Monoclinic Sb2Te2O7 from first principles

Sb2Te2O7 was built from Bi2Te2O7 (C2/m) by replacing Bi by Sb.

The geometry is from HSE06 (our DFT code, 420 eV cutoff) under symmetry constraints. Single-point runs followed with the hybrid DD-r2SCANH+SOC (our DFT code). Values from r2SCAN (our DFT code) follow a separate relaxation.

Computing times, on virtual CPUs of a shared AMD EPYC server
Method | k-points | One run
HSE06 (our DFT code) | 5×5×5 | 61 s on 4 CPUs
HSE06 (VASP) | 3×3×3 | not given
r2SCAN (our DFT code) | 5×5×5 | 69 s on 1 CPU
r2SCAN+rVV10 (our DFT code) | 5×5×5 | 32 s on 1 CPU
DD-r2SCANH+SOC (our DFT code) | 3×3×3 | 3.2 min on 4 CPUs
HSE06+BSE (VASP) | 5×5×5 | not given
One run is the wall time to compute the 11-atom cell from scratch, at fixed geometry with those k-points, plus any analysis of its bands, orbitals and charges, which differs between methods. One run of DD-r2SCANH+SOC (our DFT code) leaves out the run for its permittivity. Semilocal runs correct the energies, forces and stresses of HSE06 (VASP) for a coarse k-mesh, and a single run's time leaves them out. The time of a method with +BSE in its name includes its semilocal bands and screening, but not the run whose gap it borrows.

A machine-learned potential finds that this structure, once disturbed, distorts and gains at least 11 meV per atom. DD-r2SCANH is a dielectric-dependent global hybrid on r2SCAN, whose share of exact exchange is 1/ε∞. By the cell's electronic permittivity in r2SCAN, 1/ε∞ is 23.9%.

The crystal is monoclinic (C2/m). Its primitive cell in extended XYZ format, in Å:
11
Lattice="4.0852 -3.9807 -0.1542 4.0852 3.9807 -0.1542 -1.0031 0 5.9893" pbc="T T T"
O -0.502 0 2.995
O 3.636 0 1.035
O 3.532 0 4.646
O 1.266 1.435 4.55
O 5.902 -1.435 1.131
O 5.902 1.435 1.131
O 1.266 -1.435 4.55
Te 1.397 0 3.365
Te 5.771 0 2.316
Sb 4.085 -1.59 -0.154
Sb 4.085 1.59 -0.154

Sb has 4 O at 2.04 to 2.23 Å; Te has 4 O at 1.87 to 2.49 Å.

At 0 K, PBEsol in our DFT code finds it unstable, with imaginary vibration at the zone centre (down to 42i cm⁻¹).

Property | Method and value
Band gap (eV) | HSE06 gives 3.61, r2SCAN gives 2.82, DD-r2SCANH+SOC gives 4.45
Formation energy (eV/atom) | HSE06 gives −1.023, r2SCAN gives −1.141
Volume per atom (Å³) | HSE06 gives 17.60, r2SCAN gives 16.71

In HSE06 the valence edge is mainly O p and Sb s. LDA in the program VASP disagrees on the volume per atom, giving 14.73 Å³. Excitons were added by the Bethe-Salpeter equation (HSE06+BSE, in VASP), on r2SCAN bands moved rigidly to the gap of HSE06. In tests, such excitons' binding energies lay 10 to 90% above those of published calculations. The ions are held still. In a polar crystal their screening weakens the real binding, at times severalfold if it is well under 1 eV. The equation's k-mesh and limited bands can put its refractive index 5% off, or 10% near the absorption edge. HSE06's gap is often 1 to 3 eV too narrow in a wide-gap crystal, and about 1 eV in a thin film, which puts the excitons too low by as much, and an index up to 15% too high. In HSE06+BSE, the lowest direct exciton's binding energy is 0.63 eV and the mean refractive index at 589 nm is 2.30. The binding energy counts from the smallest direct gap, and that exciton is dark or weak.